Relaxed structures: BiInO3

In BiInO3, every In atom was replaced by Al or Ga. Each began in the structure of BiInO3, and the atoms and the lattice relaxed within its symmetry.

BiGaO3 (R-3), held on the lattice of BiInO3, relaxed in PBEsol (VASP):
{"group": "R-3", "cell": {"a": 5.809, "c": 14.767}, "sites": [["Bi", "6c", 0, 0, 0.362], ["Ga", "6c", 0, 0, 0.1513], ["O", "18f", 0.0266, 0.4078, 0.4238]]}
